Relaxed structures: Fe3Pt2Pd3

Biaxial strain was applied to Fe3Pt2Pd3 in the (001) plane. Positive strain is tensile. The atoms and the rest of the lattice relaxed, so that the only stress is the imposed one.

Fe3Pt2Pd3 (P-4m2), +1.5% biaxial strain in the (001) plane, spin-polarized, relaxed in PBEsol (VASP):
{"group": "P-4m2", "cell": {"a": 3.849, "c": 7.488}, "sites": [["Fe", "1c", 0.5, 0.5, 0.5], ["Fe", "2g", 0, 0.5, 0.7502], ["Pd", "1b", 0.5, 0.5, 0], ["Pd", "2g", 0, 0.5, 0.2567], ["Pt", "1a", 0, 0, 0], ["Pt", "1d", 0, 0, 0.5]]}

Fe3Pt2Pd3 (P-4m2), +3% biaxial strain in the (001) plane, spin-polarized, relaxed in PBEsol (VASP):
{"group": "P-4m2", "cell": {"a": 3.906, "c": 7.334}, "sites": [["Fe", "1c", 0.5, 0.5, 0.5], ["Fe", "2g", 0, 0.5, 0.7495], ["Pd", "1b", 0.5, 0.5, 0], ["Pd", "2g", 0, 0.5, 0.2566], ["Pt", "1a", 0, 0, 0], ["Pt", "1d", 0, 0, 0.5]]}

Fe3Pt2Pd3 (P-4m2), +4.5% biaxial strain in the (001) plane, spin-polarized, relaxed in PBEsol (VASP):
{"group": "P-4m2", "cell": {"a": 3.963, "c": 7.176}, "sites": [["Fe", "1c", 0.5, 0.5, 0.5], ["Fe", "2g", 0, 0.5, 0.7487], ["Pd", "1b", 0.5, 0.5, 0], ["Pd", "2g", 0, 0.5, 0.2566], ["Pt", "1a", 0, 0, 0], ["Pt", "1d", 0, 0, 0.5]]}

Fe3Pt2Pd3 (P-4m2), +4.5% biaxial strain in the (001) plane, other dimensions held, spin-polarized, relaxed in PBEsol (VASP):
{"group": "P-4m2", "cell": {"a": 3.963, "c": 7.633}, "sites": [["Fe", "1c", 0.5, 0.5, 0.5], ["Fe", "2g", 0, 0.5, 0.7532], ["Pd", "1b", 0.5, 0.5, 0], ["Pd", "2g", 0, 0.5, 0.2572], ["Pt", "1a", 0, 0, 0], ["Pt", "1d", 0, 0, 0.5]]}
